Relaxed structures: Sc6InGaN8

In Sc6InGaN8, every In atom was replaced by Al or Y. Each began in the structure of Sc6InGaN8, and the atoms and the lattice relaxed within its symmetry.

Sc6AlGaN8 (C2), relaxed in PBEsol (VASP):
{"group": "C2", "cell": {"a": 10.737, "b": 6.242, "c": 5.39, "beta": 109.13}, "sites": [["Al", "2a", 0, 0.1235, 0], ["Ga", "2b", 0, 0.8781, 0.5], ["N", "4c", 0.1197, 0.8837, 0.2473], ["N", "4c", 0.1197, 0.1221, 0.7579], ["N", "4c", 0.1237, 0.3708, 0.2464], ["N", "4c", 0.1258, 0.624, 0.7488], ["Sc", "2a", 0, 0.6276, 0], ["Sc", "2b", 0, 0.3718, 0.5], ["Sc", "4c", 0.2488, 0.1238, 0.5003], ["Sc", "4c", 0.249, 0.8752, 0.9997]]}

Sc6YGaN8 (C2), relaxed in PBEsol (VASP):
{"group": "C2", "cell": {"a": 11.051, "b": 6.377, "c": 5.505, "beta": 109.47}, "sites": [["Ga", "2b", 0, 0.8679, 0.5], ["N", "4c", 0.1239, 0.6274, 0.7502], ["N", "4c", 0.1274, 0.382, 0.2553], ["N", "4c", 0.1279, 0.8669, 0.2545], ["N", "4c", 0.1286, 0.1261, 0.7437], ["Sc", "2a", 0, 0.6254, 0], ["Sc", "2b", 0, 0.3793, 0.5], ["Sc", "4c", 0.2486, 0.6258, 0.4975], ["Sc", "4c", 0.2495, 0.8748, 0.9989], ["Y", "2a", 0, 0.1213, 0]]}
